Relaxed structures: ScIn2AlN4

In ScIn2AlN4, every In atom was replaced by Ga or Y. Each began in the structure of ScIn2AlN4, and the atoms and the lattice relaxed within its symmetry.

ScIn2AlN4 (Cmmm), relaxed in PBEsol (VASP):
{"group": "Cmmm", "cell": {"a": 6.331, "b": 8.948, "c": 3.182}, "sites": [["Al", "2d", 0, 0, 0.5], ["In", "4e", 0.25, 0.25, 0], ["N", "4g", 0.2424, 0, 0], ["N", "4j", 0, 0.2344, 0.5], ["Sc", "2c", 0, 0.5, 0.5]]}

ScIn2AlN4 (Cmmm), relaxed in rSCAN (VASP):
{"group": "Cmmm", "cell": {"a": 6.342, "b": 8.95, "c": 3.187}, "sites": [["Al", "2d", 0, 0, 0.5], ["In", "4e", 0.25, 0.25, 0], ["N", "4g", 0.2413, 0, 0], ["N", "4j", 0, 0.2345, 0.5], ["Sc", "2c", 0, 0.5, 0.5]]}

ScGa2AlN4 (Cmmm), relaxed in LDA (Quantum ESPRESSO):
{"group": "Cmmm", "cell": {"a": 5.962, "b": 8.386, "c": 2.991}, "sites": [["Al", "2d", 0, 0, 0.5], ["Ga", "4e", 0.25, 0.25, 0], ["N", "4g", 0.2367, 0, 0], ["N", "4j", 0, 0.2393, 0.5], ["Sc", "2c", 0, 0.5, 0.5]]}

ScGa2AlN4 (Cmmm), relaxed in rSCAN (VASP):
{"group": "Cmmm", "cell": {"a": 6.022, "b": 8.468, "c": 3.014}, "sites": [["Al", "2d", 0, 0, 0.5], ["Ga", "4e", 0.25, 0.25, 0], ["N", "4g", 0.2353, 0, 0], ["N", "4j", 0, 0.2389, 0.5], ["Sc", "2c", 0, 0.5, 0.5]]}

ScY2AlN4 (Cmmm), unstable to distortion according to a learned potential, relaxed in LDA (Quantum ESPRESSO):
{"group": "Cmmm", "cell": {"a": 6.454, "b": 9.334, "c": 3.223}, "sites": [["Al", "2d", 0, 0, 0.5], ["N", "4g", 0.2256, 0, 0], ["N", "4j", 0, 0.2664, 0.5], ["Sc", "2c", 0, 0.5, 0.5], ["Y", "4e", 0.25, 0.25, 0]]}

ScY2AlN4 (Cmmm), held on the lattice of ScIn2AlN4, relaxed in PBEsol (VASP):
{"group": "Cmmm", "cell": {"a": 6.331, "b": 8.948, "c": 3.182}, "sites": [["Al", "2d", 0, 0, 0.5], ["N", "4g", 0.234, 0, 0], ["N", "4j", 0, 0.2523, 0.5], ["Sc", "2c", 0, 0.5, 0.5], ["Y", "4e", 0.25, 0.25, 0]]}

ScY2AlN4 (Cmmm), held on the lattice of ScIn2AlN4, relaxed in LDA (Quantum ESPRESSO):
{"group": "Cmmm", "cell": {"a": 6.269, "b": 8.864, "c": 3.151}, "sites": [["Al", "2d", 0, 0, 0.5], ["N", "4g", 0.2342, 0, 0], ["N", "4j", 0, 0.2523, 0.5], ["Sc", "2c", 0, 0.5, 0.5], ["Y", "4e", 0.25, 0.25, 0]]}
